Relaxed structures: ScPt3

In ScPt3, every Pt atom was replaced by Pd or In. Each began in the structure of ScPt3, and the atoms and the lattice relaxed within its symmetry.

ScPt3 (Pm-3m), relaxed in LDA (GPAW):
{"group": "Pm-3m", "cell": {"a": 3.92}, "sites": [["Pt", "3c", 0, 0.5, 0.5], ["Sc", "1a", 0, 0, 0]]}

ScPd3 (Pm-3m), relaxed in PBEsol (VASP):
{"group": "Pm-3m", "cell": {"a": 3.944}, "sites": [["Pd", "3c", 0, 0.5, 0.5], ["Sc", "1a", 0, 0, 0]]}

ScIn3 (Pm-3m), relaxed in LDA (GPAW):
{"group": "Pm-3m", "cell": {"a": 4.387}, "sites": [["In", "3c", 0, 0.5, 0.5], ["Sc", "1a", 0, 0, 0]]}
